Relaxed structures from a DFT study of W on Li's site in LiTaO3 (R3c)

They can include metastable forms and reference structures, such as a clean host or a free molecule. Learned potentials proposed many of the starting structures, and made any amorphous part.

A periodic cell (Li15O48Ta16W, charge +4, net moment 1 μB), relaxed in HSE06:
80
Lattice="5.1374 -8.8982 0 -5.1374 -8.8982 0 -5.1374 -2.9661 -9.201" pbc="T T T"
Li -7.628 -16.272 -9.195
Li -2.622 -16.274 -9.167
Li -5.123 -11.938 -9.176
W -0.058 -11.883 -8.99
Ta -7.562 -10.339 -8.501
Ta -2.699 -10.276 -8.482
Ta -5.128 -6.114 -8.456
Ta -5.141 -14.827 -8.44
O -4.26 -19.62 -7.631
O -1.499 -11.676 -7.592
O -4.538 -4.362 -7.59
O -4.116 -16.127 -7.495
O -6.782 -15.063 -7.502
O -1.622 -15.052 -7.5
O -4.517 -13.279 -7.509
O -6.707 -11.687 -7.491
O -4.22 -10.569 -7.482
O -7.079 -8.874 -7.476
O -1.925 -8.857 -7.5
O -4.138 -7.296 -7.462
Li -5.127 -17.777 -6.939
Li -7.684 -13.358 -6.932
Li -2.598 -13.369 -6.917
Li -5.154 -8.916 -6.717
Ta -2.586 -16.315 -6.143
Ta -5.123 -11.881 -6.141
Ta -2.556 -7.406 -6.136
Ta 0.006 -11.882 -6.008
O -3.603 -17.635 -5.205
O -3.199 -14.788 -5.177
O -6.132 -13.173 -5.167
O -0.974 -13.216 -5.164
O -3.477 -12.103 -5.205
O -5.737 -10.336 -5.206
O -0.662 -10.348 -5.187
O -3.568 -8.704 -5.187
O -6.082 -7.651 -5.204
O -0.92 -7.614 -5.174
O -3.181 -5.861 -5.203
O -3.475 -3.141 -5.176
Li -5.122 -14.817 -4.65
Li -7.651 -10.324 -4.656
Li -2.629 -10.382 -4.595
Li -5.108 -6.005 -4.614
Ta -2.581 -13.398 -3.86
Ta -5.137 -8.896 -3.854
Ta -0.051 -8.844 -3.887
Ta -2.51 -4.436 -3.867
O -1.646 -18.028 -2.908
O -4.221 -13.571 -2.892
O 0.951 -13.527 -2.894
O -1.952 -11.835 -2.883
O -4.126 -10.205 -2.902
O 0.956 -10.22 -2.889
O -1.636 -9.106 -2.87
O 0.637 -7.375 -2.882
O -4.52 -7.346 -2.917
O -1.567 -5.766 -2.878
O -1.575 -14.654 -2.845
O -1.915 -2.923 -2.847
Li -2.553 -16.33 -2.368
Li -5.109 -11.854 -2.378
Li -2.603 -7.424 -2.356
Li -0.041 -11.866 -2.228
Ta 2.411 -10.356 -1.678
Ta 0.094 -14.737 -1.637
Ta -2.55 -10.463 -1.62
Ta -0.002 -5.932 -1.632
O -0.867 -16.238 -0.562
O -0.599 -13.301 -0.6
O -3.606 -11.684 -0.589
O 1.576 -11.65 -0.582
O -0.96 -10.601 -0.591
O -3.379 -8.868 -0.596
O 1.985 -8.824 -0.608
O -0.992 -7.278 -0.611
O -3.483 -6.155 -0.592
O 1.649 -6.118 -0.608
O -0.648 -4.399 -0.605
O -0.85 -1.504 -0.54

A periodic cell (Li15O48Ta16W, charge +3, net moment 2 μB), relaxed in HSE06:
80
Lattice="5.1374 -8.8982 0 -5.1374 -8.8982 0 -5.1374 -2.9661 -9.201" pbc="T T T"
Li -7.655 -16.264 -9.199
Li -5.126 -11.916 -9.18
W -0.023 -11.928 -8.993
Ta -5.14 -14.832 -8.468
Ta -7.585 -10.328 -8.502
Ta -2.663 -10.282 -8.528
Ta -5.144 -6.077 -8.49
O -4.246 -19.55 -7.626
O -1.477 -11.69 -7.616
O -4.51 -4.4 -7.568
O -4.115 -16.132 -7.52
O -6.782 -15.067 -7.528
O -1.631 -15.043 -7.517
O -4.515 -13.293 -7.525
O -6.699 -11.679 -7.513
O -4.193 -10.594 -7.512
O -7.062 -8.858 -7.496
O -1.926 -8.862 -7.518
O -4.136 -7.286 -7.508
Li -5.126 -17.781 -6.946
Li -7.672 -13.366 -6.928
Li -2.592 -13.358 -6.921
Li -5.13 -8.915 -6.767
Ta -2.58 -16.306 -6.163
Ta -5.129 -11.881 -6.168
Ta -2.563 -7.407 -6.166
Ta 0.018 -11.87 -6.046
O -3.598 -17.625 -5.227
O -3.204 -14.777 -5.206
O -6.14 -13.174 -5.203
O -0.977 -13.193 -5.19
O -3.479 -12.093 -5.227
O -5.739 -10.334 -5.232
O -0.66 -10.343 -5.211
O -3.576 -8.708 -5.22
O -6.082 -7.637 -5.218
O -0.929 -7.623 -5.197
O -3.186 -5.865 -5.235
O -3.474 -3.136 -5.189
Li -5.141 -14.819 -4.664
Li -2.624 -10.374 -4.647
Li -7.656 -10.324 -4.634
Li -5.113 -5.978 -4.598
Ta -2.588 -13.385 -3.883
Ta -5.141 -8.897 -3.876
Ta -0.031 -8.856 -3.895
Ta -2.537 -4.442 -3.878
O -1.651 -18.033 -2.942
O -1.573 -14.648 -2.895
O -4.22 -13.558 -2.907
O 0.945 -13.558 -2.921
O -1.939 -11.834 -2.903
O -4.121 -10.198 -2.921
O 0.974 -10.216 -2.924
O -1.632 -9.099 -2.885
O -4.514 -7.356 -2.936
O 0.646 -7.373 -2.906
O -1.56 -5.773 -2.911
O -1.925 -2.935 -2.881
Li -2.536 -16.329 -2.357
Li -5.127 -11.833 -2.353
Li -2.601 -7.409 -2.361
Li -0.012 -11.893 -2.263
Ta 2.448 -10.364 -1.66
Ta 0.048 -14.788 -1.619
Ta -2.537 -10.455 -1.64
Ta -0.009 -5.935 -1.645
O -0.953 -16.193 -0.633
O -0.609 -13.301 -0.627
O -3.609 -11.679 -0.623
O 1.559 -11.671 -0.617
O -0.954 -10.597 -0.607
O -3.334 -8.883 -0.588
O 1.952 -8.837 -0.629
O -1 -7.269 -0.629
O -3.484 -6.161 -0.622
O 1.639 -6.114 -0.622
O -0.656 -4.418 -0.619
O -0.916 -1.599 -0.609
Li 2.515 -13.316 -0.002

A periodic cell (Li15O48Ta16W, charge +2, net moment 3 μB), relaxed in HSE06:
80
Lattice="5.1374 -8.8982 0 -5.1374 -8.8982 0 -5.1374 -2.9661 -9.201" pbc="T T T"
Li -7.673 -16.292 -9.187
Li -2.603 -16.299 -9.191
Li -5.132 -11.907 -9.19
W 0.004 -11.866 -8.951
Ta -5.139 -14.834 -8.478
Ta -7.624 -10.348 -8.503
Ta -2.645 -10.33 -8.503
Ta -5.146 -6.029 -8.504
O -4.235 -19.484 -7.557
O -1.555 -11.726 -7.555
O -4.476 -4.386 -7.558
O -4.113 -16.13 -7.523
O -6.774 -15.069 -7.526
O -1.62 -15.038 -7.513
O -4.522 -13.292 -7.53
O -6.715 -11.683 -7.509
O -4.216 -10.591 -7.514
O -1.933 -8.873 -7.516
O -7.06 -8.848 -7.518
O -4.131 -7.26 -7.514
Li -5.135 -17.762 -6.903
Li -7.672 -13.372 -6.899
Li -2.601 -13.367 -6.903
Li -5.137 -8.901 -6.807
Ta -2.572 -16.319 -6.174
Ta -5.137 -11.875 -6.172
Ta -2.564 -7.418 -6.174
Ta 0.002 -11.87 -6.063
O -3.589 -17.625 -5.229
O -3.196 -14.781 -5.217
O -6.146 -13.181 -5.212
O -0.979 -13.201 -5.187
O -3.493 -12.096 -5.226
O -5.753 -10.339 -5.226
O -0.661 -10.348 -5.192
O -3.576 -8.718 -5.222
O -6.076 -7.641 -5.221
O -0.927 -7.635 -5.21
O -3.186 -5.876 -5.232
O -3.49 -3.151 -5.187
Li -5.136 -14.834 -4.647
Li -2.614 -10.383 -4.616
Li -7.677 -10.343 -4.606
Li -5.114 -5.977 -4.603
Ta -2.588 -13.382 -3.881
Ta -5.139 -8.903 -3.876
Ta -0.017 -8.875 -3.882
Ta -2.538 -4.452 -3.88
O -1.643 -18.027 -2.934
O -1.577 -14.657 -2.895
O -4.216 -13.558 -2.908
O 0.939 -13.559 -2.924
O -1.933 -11.831 -2.926
O -4.118 -10.207 -2.928
O 0.997 -10.208 -2.921
O -1.626 -9.104 -2.896
O -4.513 -7.361 -2.935
O 0.645 -7.368 -2.911
O -1.564 -5.773 -2.906
O -1.929 -2.936 -2.899
Li -2.55 -16.333 -2.33
Li 0.001 -11.87 -2.279
Li -5.132 -11.839 -2.324
Li -2.595 -7.427 -2.331
Ta 0.039 -14.786 -1.621
Ta -2.544 -10.449 -1.625
Ta 2.506 -10.377 -1.624
Ta 0.001 -5.939 -1.621
O -0.97 -16.165 -0.627
O -0.617 -13.304 -0.626
O -3.587 -11.7 -0.629
O 1.561 -11.684 -0.622
O -0.937 -10.606 -0.62
O -3.234 -8.874 -0.628
O 1.946 -8.839 -0.632
O -0.988 -7.255 -0.613
O -3.486 -6.157 -0.629
O 1.637 -6.132 -0.611
O -0.644 -4.416 -0.616
O -0.929 -1.66 -0.624

A periodic cell (Li15O48Ta16W, charge +1, net moment 2 μB), relaxed in HSE06:
80
Lattice="5.1374 -8.8982 0 -5.1374 -8.8982 0 -5.1374 -2.9661 -9.201" pbc="T T T"
Li -7.687 -16.307 -9.191
Li -2.581 -16.32 -9.179
Li -5.144 -11.873 -9.187
W 0.015 -11.846 -8.764
Ta -5.144 -14.828 -8.48
Ta -7.683 -10.364 -8.502
Ta -2.638 -10.346 -8.501
Ta -5.142 -6.005 -8.499
O -4.12 -16.117 -7.518
O -6.775 -15.07 -7.524
O -1.618 -15.026 -7.51
O -4.537 -13.285 -7.53
O -6.741 -11.679 -7.504
O -1.667 -11.738 -7.481
O -4.246 -10.583 -7.528
O -1.938 -8.875 -7.513
O -7.06 -8.826 -7.532
O -4.134 -7.274 -7.517
O -4.4 -4.468 -7.489
O -4.211 -19.35 -7.45
Li -2.63 -13.395 -6.862
Li -5.153 -8.907 -6.855
Li -7.647 -13.377 -6.85
Li -0.018 -8.809 -6.844
Ta -2.561 -16.332 -6.186
Ta -5.145 -11.859 -6.176
Ta -2.577 -7.424 -6.174
Ta -0.005 -11.86 -6.139
O -3.583 -17.607 -5.21
O -3.2 -14.781 -5.228
O -6.15 -13.175 -5.218
O -1.005 -13.203 -5.179
O -3.519 -12.088 -5.213
O -5.77 -10.329 -5.223
O -0.666 -10.332 -5.161
O -3.577 -8.724 -5.213
O -6.07 -7.631 -5.216
O -0.931 -7.633 -5.218
O -3.184 -5.887 -5.217
O -3.481 -3.16 -5.175
Li -2.562 -19.249 -4.608
Li -5.134 -14.828 -4.616
Li -2.605 -10.396 -4.596
Li -5.115 -5.954 -4.621
Ta -2.564 -13.388 -3.902
Ta -5.142 -8.897 -3.873
Ta -0.035 -8.901 -3.888
Ta -2.561 -4.423 -3.891
O -1.642 -18.018 -2.925
O -1.589 -14.673 -2.875
O -4.207 -13.57 -2.921
O 0.933 -13.561 -2.913
O -1.948 -11.825 -2.918
O -4.126 -10.209 -2.929
O 1.006 -10.195 -2.9
O -1.643 -9.09 -2.877
O -4.515 -7.361 -2.928
O 0.62 -7.37 -2.91
O -1.569 -5.749 -2.908
O -1.917 -2.926 -2.879
Li -5.106 -11.876 -2.337
Li -0.004 -11.86 -2.303
Li -2.589 -7.4 -2.311
Li 2.554 -7.443 -2.317
Ta 0.022 -14.794 -1.613
Ta -2.554 -10.438 -1.621
Ta 2.531 -10.379 -1.605
Ta -0.01 -5.941 -1.624
O -0.937 -16.179 -0.58
O -0.625 -13.3 -0.623
O -3.59 -11.699 -0.635
O 1.57 -11.678 -0.609
O -0.943 -10.599 -0.619
O -3.271 -8.882 -0.604
O 1.945 -8.83 -0.64
O -1.008 -7.233 -0.61
O -3.495 -6.15 -0.634
O 1.632 -6.138 -0.614
O -0.633 -4.396 -0.625
O -0.921 -1.597 -0.571

A periodic cell (Li15O48Ta16W, net moment 1 μB), relaxed in HSE06:
80
Lattice="5.1374 -8.8982 0 -5.1374 -8.8982 0 -5.1374 -2.9661 -9.201" pbc="T T T"
Li -7.663 -7.442 -9.185
Li -2.597 -7.41 -9.178
W 0.125 -11.914 -8.756
Ta -5.133 -14.826 -8.501
Ta -7.809 -10.485 -8.517
Ta -2.611 -10.37 -8.503
Ta -5.109 -5.775 -8.545
O -4.111 -16.104 -7.542
O -6.743 -15.058 -7.524
O -1.585 -14.986 -7.537
O -4.526 -13.284 -7.549
O -1.596 -11.772 -7.516
O -6.742 -11.709 -7.51
O -4.213 -10.596 -7.527
O -7.116 -8.851 -7.524
O -1.936 -8.888 -7.518
O -4.087 -7.2 -7.528
O -4.306 -19.333 -7.387
O -4.291 -4.416 -7.342
Li -5.166 -8.864 -6.965
Li -2.606 -13.387 -6.863
Li -0.034 -8.777 -6.852
Li -7.583 -13.394 -6.802
Ta -2.514 -16.358 -6.264
Ta -5.149 -11.861 -6.19
Ta -2.638 -7.412 -6.226
Ta 0.023 -11.845 -6.064
O -3.187 -14.78 -5.253
O -3.582 -17.572 -5.219
O -6.154 -13.177 -5.222
O -0.989 -13.198 -5.171
O -3.519 -12.1 -5.23
O -5.776 -10.338 -5.243
O -3.579 -8.734 -5.235
O -6.046 -7.631 -5.245
O -0.937 -7.629 -5.24
O -3.167 -5.883 -5.196
O -0.687 -10.339 -5.135
O -3.482 -3.115 -5.098
Li -2.563 -19.205 -4.606
Li -5.132 -14.843 -4.617
Li -2.611 -10.401 -4.632
Li -5.114 -5.954 -4.62
Ta -2.597 -13.437 -3.921
Ta -5.138 -8.904 -3.899
Ta -0.033 -8.839 -3.923
Ta -2.551 -4.444 -3.865
O -1.654 -18.01 -2.974
O -1.923 -11.854 -2.958
O -4.124 -10.236 -2.974
O -1.587 -14.698 -2.885
O -4.204 -13.58 -2.92
O 0.937 -13.583 -2.902
O 1.008 -10.181 -2.934
O -1.64 -9.095 -2.903
O -4.511 -7.379 -2.937
O 0.613 -7.359 -2.907
O -1.563 -5.751 -2.884
O -1.905 -2.937 -2.878
Li -5.116 -11.886 -2.312
Li 0.012 -11.873 -2.335
Li -2.577 -7.419 -2.294
Li 2.518 -7.443 -2.344
Ta -2.521 -10.475 -1.695
Ta 0.009 -14.825 -1.602
Ta 2.505 -10.371 -1.647
Ta -0.036 -5.928 -1.544
O -3.555 -11.727 -0.669
O -0.925 -10.612 -0.656
O -3.245 -8.921 -0.71
O -0.91 -1.565 -0.688
O -0.9 -16.238 -0.564
O -0.634 -13.329 -0.622
O 1.577 -11.688 -0.641
O 1.936 -8.839 -0.645
O -1.018 -7.235 -0.593
O -3.504 -6.173 -0.64
O 1.663 -6.168 -0.612
O -0.593 -4.386 -0.607
Li -0.03 -8.901 -0.01

A periodic cell (Li15O48Ta16W, charge -1), relaxed in HSE06:
80
Lattice="5.1374 -8.8982 0 -5.1374 -8.8982 0 -5.1374 -2.9661 -9.201" pbc="T T T"
Li -5.155 -11.8 -9.17
Li -7.656 -7.441 -9.178
Li -2.624 -7.448 -9.183
W -0.013 -11.868 -8.719
Ta -5.148 -14.829 -8.506
Ta -7.894 -10.482 -8.523
Ta -2.412 -10.491 -8.519
Ta -5.143 -5.729 -8.52
O -4.127 -16.1 -7.534
O -6.76 -15.081 -7.539
O -1.604 -14.991 -7.519
O -4.554 -13.309 -7.537
O -6.778 -11.677 -7.517
O -4.195 -10.651 -7.527
O -1.922 -8.922 -7.517
O -7.144 -8.849 -7.521
O -4.11 -7.189 -7.514
O -4.356 -19.306 -7.355
O -1.673 -11.909 -7.35
O -4.268 -4.377 -7.356
Li -5.144 -8.898 -7.106
Li -2.683 -13.456 -6.821
Li -7.572 -13.379 -6.811
Li -0.048 -8.759 -6.814
Ta -2.525 -16.372 -6.248
Ta -5.126 -11.791 -6.241
Ta -2.653 -7.438 -6.249
Ta -0.012 -11.867 -6.04
O -3.596 -17.574 -5.207
O -3.201 -14.778 -5.245
O -6.16 -13.169 -5.248
O -3.546 -12.106 -5.201
O -5.797 -10.324 -5.236
O -3.586 -8.747 -5.236
O -6.062 -7.618 -5.23
O -0.944 -7.637 -5.239
O -3.16 -5.904 -5.206
O -0.969 -13.228 -5.1
O -0.704 -10.348 -5.101
O -3.486 -3.118 -5.101
Li -2.581 -19.225 -4.606
Li -2.626 -10.412 -4.611
Li -5.089 -5.959 -4.618
Li -0.011 -5.932 -4.588
Ta -2.615 -13.424 -3.911
Ta -5.148 -8.897 -3.898
Ta -0.057 -8.831 -3.911
Ta -2.503 -4.443 -3.911
O -1.664 -17.998 -2.966
O -4.145 -10.228 -2.965
O -4.496 -7.364 -2.966
O -1.6 -14.687 -2.877
O -4.209 -13.584 -2.894
O 0.948 -13.571 -2.931
O -1.958 -11.839 -2.933
O 0.988 -10.185 -2.934
O -1.661 -9.078 -2.881
O 0.6 -7.362 -2.896
O -1.552 -5.737 -2.894
O -1.909 -2.925 -2.885
Li -0.006 -11.868 -2.373
Li -2.558 -7.374 -2.287
Li 2.514 -7.412 -2.282
Li 0.01 -2.998 -2.278
Ta 0.029 -14.779 -1.655
Ta -2.552 -10.449 -1.661
Ta 2.488 -10.373 -1.661
Ta -0.009 -5.934 -1.491
O -0.896 -16.208 -0.676
O -3.326 -8.927 -0.676
O -0.949 -1.565 -0.678
O -0.645 -13.312 -0.645
O -3.584 -11.705 -0.647
O 1.562 -11.69 -0.645
O -0.952 -10.587 -0.637
O 1.912 -8.848 -0.65
O -1.062 -7.229 -0.592
O 1.641 -6.191 -0.59
O -3.502 -6.139 -0.641
O -0.602 -4.376 -0.586

A periodic cell (Li15O48Ta16W, charge +3), relaxed in HSE06:
80
Lattice="5.1374 -8.8982 0 -5.1374 -8.8982 0 -5.1374 -2.9661 -9.201" pbc="T T T"
Li -7.706 -16.257 -9.175
Li -5.139 -11.919 -9.188
W -5.068 -3.169 -8.917
Ta -5.138 -14.838 -8.479
Ta -7.582 -10.293 -8.467
Ta -2.641 -10.3 -8.549
Ta -5.16 -5.903 -8.539
O -4.21 -19.563 -7.562
O -1.412 -11.748 -7.648
O -4.099 -16.135 -7.542
O -6.77 -15.056 -7.531
O -1.631 -14.991 -7.526
O -4.518 -13.305 -7.524
O -6.693 -11.677 -7.519
O -4.149 -10.621 -7.505
O -1.924 -8.88 -7.527
O -7.03 -8.836 -7.488
O -4.114 -7.215 -7.546
O -4.441 -4.376 -7.418
Li -5.139 -17.764 -6.94
Li -7.615 -13.366 -6.863
Li -2.596 -13.343 -6.926
Li -5.092 -8.865 -6.818
Ta -2.568 -16.288 -6.184
Ta -5.129 -11.882 -6.167
Ta -2.622 -7.388 -6.218
Ta 0.042 -11.836 -5.981
O -3.606 -8.7 -5.252
O -3.608 -17.591 -5.243
O -3.216 -14.769 -5.209
O -6.15 -13.168 -5.201
O -0.973 -13.18 -5.171
O -3.483 -12.099 -5.215
O -5.744 -10.334 -5.246
O -0.697 -10.314 -5.208
O -6.087 -7.616 -5.219
O -0.96 -7.615 -5.212
O -3.182 -5.853 -5.223
O -3.475 -3.098 -5.1
Li -5.172 -14.825 -4.666
Li -2.648 -10.351 -4.709
Li -7.659 -10.291 -4.621
Li -5.103 -5.971 -4.601
Ta -2.599 -13.423 -3.895
Ta -5.151 -8.898 -3.892
Ta -0.055 -8.804 -3.914
Ta -2.544 -4.455 -3.853
O -1.674 -18.037 -2.983
O 0.947 -10.2 -2.956
O -1.581 -14.674 -2.884
O 0.951 -13.61 -2.882
O -4.205 -13.549 -2.888
O -1.893 -11.853 -2.918
O -4.11 -10.199 -2.945
O -1.655 -9.073 -2.868
O -4.514 -7.377 -2.932
O 0.638 -7.357 -2.914
O -1.544 -5.771 -2.894
O -1.931 -2.947 -2.868
Li -2.569 -16.353 -2.373
Li -5.146 -11.824 -2.361
Li -2.596 -7.381 -2.377
Li 0.029 -11.929 -2.271
Ta -2.499 -10.513 -1.723
Ta 2.411 -10.363 -1.692
Ta 0.019 -14.841 -1.593
Ta -0.016 -5.908 -1.604
O -3.605 -11.662 -0.66
O 1.516 -11.685 -0.658
O -0.967 -1.606 -0.694
O -0.899 -16.338 -0.613
O -0.631 -13.356 -0.607
O -0.971 -10.6 -0.61
O 1.932 -8.853 -0.632
O -1.009 -7.271 -0.614
O -3.491 -6.195 -0.605
O 1.674 -6.146 -0.632
O -0.629 -4.435 -0.586
O -3.418 -8.91 -0.532
Li 2.528 -13.293 -0.029

A periodic cell (Li15O48Ta16W, charge +1), relaxed in HSE06:
80
Lattice="5.1374 -8.8982 0 -5.1374 -8.8982 0 -5.1374 -2.9661 -9.201" pbc="T T T"
Li -7.685 -7.438 -9.193
Li -2.59 -7.389 -9.173
W -4.951 -3.033 -8.811
Ta -5.135 -5.801 -8.568
Ta -5.133 -14.826 -8.498
Ta -7.778 -10.469 -8.515
Ta -2.627 -10.356 -8.505
O -1.511 -11.777 -7.591
O -4.115 -16.114 -7.547
O -6.75 -15.048 -7.528
O -1.599 -14.987 -7.55
O -4.523 -13.288 -7.548
O -6.743 -11.724 -7.522
O -4.193 -10.608 -7.515
O -7.111 -8.858 -7.53
O -1.94 -8.882 -7.519
O -4.094 -7.173 -7.543
O -4.28 -19.392 -7.373
O -4.377 -4.346 -7.381
Li -5.171 -17.687 -6.871
Li -2.594 -13.372 -6.891
Li -5.161 -8.857 -6.941
Li -2.48 -4.49 -6.797
Ta -2.526 -16.361 -6.265
Ta -5.156 -11.877 -6.183
Ta -2.634 -7.4 -6.229
Ta 0.008 -11.803 -5.998
O -5.776 -10.343 -5.253
O -3.594 -8.717 -5.253
O -6.059 -7.634 -5.254
O -3.6 -17.577 -5.23
O -3.186 -14.785 -5.248
O -6.165 -13.179 -5.214
O -0.987 -13.185 -5.178
O -3.52 -12.11 -5.231
O -0.949 -7.622 -5.233
O -3.181 -5.864 -5.212
O -0.732 -10.322 -5.13
O -3.507 -3.11 -5.082
Li -2.556 -19.2 -4.599
Li -5.141 -14.842 -4.634
Li -2.657 -10.386 -4.646
Li -5.12 -5.962 -4.624
Ta -2.613 -13.452 -3.922
Ta -5.142 -8.905 -3.907
Ta -0.031 -8.817 -3.909
Ta -2.551 -4.46 -3.85
O -1.66 -18.016 -2.987
O -1.909 -11.86 -2.965
O -4.108 -10.232 -2.998
O -1.592 -14.701 -2.881
O -4.208 -13.569 -2.914
O 0.936 -13.595 -2.887
O 0.999 -10.173 -2.94
O -1.636 -9.078 -2.887
O -4.524 -7.38 -2.939
O 0.622 -7.342 -2.911
O -1.563 -5.761 -2.872
O -1.92 -2.943 -2.888
Li 2.52 -7.457 -2.361
Li -5.125 -11.861 -2.342
Li 0.034 -11.883 -2.316
Li -2.597 -7.418 -2.309
Ta -2.497 -10.501 -1.729
Ta 2.502 -10.366 -1.652
Ta 0.005 -14.83 -1.602
Ta -0.03 -5.929 -1.546
O -3.554 -11.695 -0.665
O -0.928 -10.612 -0.658
O -3.296 -8.914 -0.731
O -0.891 -1.583 -0.735
O -0.638 -13.34 -0.617
O 1.569 -11.683 -0.647
O 1.945 -8.835 -0.649
O -0.997 -7.238 -0.584
O -3.507 -6.191 -0.636
O 1.685 -6.17 -0.619
O -0.594 -4.392 -0.6
O -0.852 -16.289 -0.525
Li -0.02 -8.921 -0.015

A periodic cell (Li15O48Ta16W, charge +2, net moment 1 μB), relaxed in HSE06:
80
Lattice="5.1374 -8.8982 0 -5.1374 -8.8982 0 -5.1374 -2.9661 -9.201" pbc="T T T"
Li -7.67 -16.285 -9.176
Li -2.61 -16.349 -9.182
W -10.082 -11.755 -8.889
Ta -5.134 -14.821 -8.484
Ta -7.755 -10.435 -8.525
Ta -2.663 -10.322 -8.493
Ta -5.171 -6.032 -8.549
O -1.501 -11.697 -7.591
O -4.499 -4.303 -7.599
O -4.128 -16.12 -7.527
O -6.769 -15.056 -7.526
O -1.615 -15.022 -7.529
O -4.522 -13.28 -7.545
O -6.753 -11.719 -7.523
O -4.218 -10.588 -7.508
O -1.951 -8.854 -7.516
O -7.098 -8.845 -7.536
O -4.137 -7.209 -7.521
O -4.266 -19.387 -7.375
Li -2.586 -13.361 -6.919
Li -0.033 -8.798 -6.865
Li -2.549 -4.483 -6.869
Li -5.179 -8.897 -6.848
Ta -2.555 -16.384 -6.227
Ta -5.167 -11.878 -6.187
Ta -2.566 -7.406 -6.171
Ta -0.024 -11.817 -6.025
O -3.601 -17.615 -5.211
O -3.192 -14.8 -5.237
O -6.16 -13.187 -5.213
O -0.995 -13.203 -5.211
O -3.521 -12.111 -5.238
O -5.77 -10.345 -5.239
O -3.583 -8.713 -5.24
O -6.07 -7.651 -5.238
O -0.935 -7.634 -5.208
O -3.197 -5.864 -5.231
O -3.513 -3.152 -5.158
O -0.716 -10.342 -5.119
Li -5.13 -14.847 -4.651
Li -2.549 -19.237 -4.585
Li -2.66 -10.396 -4.633
Li -5.125 -5.977 -4.647
Ta -2.617 -13.439 -3.929
Ta -5.133 -8.904 -3.893
Ta -0.01 -8.883 -3.862
Ta -2.533 -4.447 -3.873
O -1.909 -11.865 -2.965
O -4.101 -10.232 -2.98
O -1.633 -18.023 -2.94
O -1.587 -14.688 -2.891
O -4.214 -13.568 -2.921
O 0.937 -13.558 -2.911
O 1.027 -10.18 -2.897
O -1.62 -9.095 -2.878
O -4.519 -7.37 -2.936
O 0.637 -7.354 -2.902
O -1.569 -5.769 -2.897
O -1.922 -2.933 -2.893
Li -2.578 -16.356 -2.361
Li -5.111 -11.859 -2.371
Li 0.043 -11.854 -2.29
Li -2.599 -7.431 -2.332
Ta -2.507 -10.527 -1.702
Ta 0.027 -14.771 -1.647
Ta 2.569 -10.365 -1.59
Ta -0.017 -5.972 -1.604
O -3.261 -8.91 -0.736
O -3.507 -6.176 -0.651
O -0.619 -13.309 -0.627
O -3.567 -11.7 -0.636
O 1.599 -11.67 -0.61
O -0.925 -10.619 -0.647
O 1.965 -8.824 -0.632
O -0.987 -7.226 -0.594
O 1.663 -6.136 -0.616
O -0.647 -4.379 -0.642
O -0.84 -1.561 -0.628
O -0.878 -16.218 -0.532
Li -0.022 -8.935 -0.016

A periodic cell (Li15O48Ta16W, charge +5), relaxed in DD-RSH-CAM:
80
Lattice="5.1374 -8.8982 0 -5.1374 -8.8982 0 -5.1374 -2.9661 -9.201" pbc="T T T"
Li -7.617 -16.283 -9.183
Li -2.639 -16.253 -9.188
Li -5.151 -11.954 -9.191
W 0.003 -11.867 -9.006
Ta -7.54 -10.293 -8.47
Ta -2.728 -10.282 -8.467
Ta -5.143 -6.124 -8.473
Ta -5.139 -14.828 -8.442
O -4.242 -19.619 -7.616
O -1.438 -11.664 -7.613
O -4.593 -4.311 -7.618
O -4.097 -16.112 -7.497
O -6.77 -15.085 -7.497
O -1.614 -15.053 -7.495
O -4.541 -13.282 -7.503
O -6.705 -11.667 -7.492
O -4.211 -10.585 -7.456
O -7.061 -8.855 -7.458
O -1.948 -8.867 -7.501
O -4.134 -7.256 -7.462
Li -5.145 -17.751 -6.941
Li -7.663 -13.357 -6.938
Li -2.598 -13.378 -6.945
Li -5.136 -8.899 -6.699
Ta -2.589 -16.318 -6.139
Ta -5.123 -11.883 -6.137
Ta -2.562 -7.396 -6.138
Ta -0.001 -11.866 -5.98
O -3.622 -17.611 -5.201
O -3.197 -14.795 -5.166
O -6.138 -13.166 -5.165
O -0.981 -13.203 -5.162
O -3.49 -12.126 -5.192
O -5.722 -10.342 -5.199
O -0.667 -10.346 -5.165
O -3.59 -8.683 -5.197
O -6.098 -7.663 -5.193
O -0.942 -7.63 -5.163
O -3.164 -5.855 -5.199
O -3.488 -3.147 -5.163
Li -5.139 -14.829 -4.667
Li -2.659 -10.371 -4.658
Li -7.651 -10.309 -4.661
Li -5.1 -6.014 -4.656
Ta -2.587 -13.44 -3.876
Ta -5.139 -8.898 -3.865
Ta -0.068 -8.841 -3.878
Ta -2.486 -4.419 -3.874
O -1.64 -18.038 -2.91
O -4.199 -13.582 -2.875
O 0.967 -13.535 -2.878
O -1.927 -11.866 -2.882
O -4.105 -10.194 -2.907
O 0.964 -10.193 -2.88
O -4.529 -7.355 -2.909
O 0.61 -7.369 -2.875
O -1.55 -5.74 -2.874
O -1.563 -14.661 -2.837
O -1.638 -9.114 -2.838
O -1.931 -2.919 -2.841
Li -2.569 -16.339 -2.397
Li -5.117 -11.853 -2.407
Li -2.588 -7.402 -2.406
Li 0 -11.865 -2.219
Ta 0.116 -14.715 -1.672
Ta -2.524 -10.543 -1.678
Ta 2.409 -10.341 -1.676
Ta 0.001 -5.935 -1.63
O -0.578 -13.33 -0.589
O -3.618 -11.665 -0.589
O 1.562 -11.63 -0.587
O -0.983 -10.627 -0.586
O 1.99 -8.824 -0.595
O -1.012 -7.255 -0.601
O -3.498 -6.196 -0.588
O 1.648 -6.149 -0.598
O -0.638 -4.394 -0.604
O -0.832 -16.35 -0.539
O -3.469 -8.895 -0.544
O -0.836 -1.45 -0.541
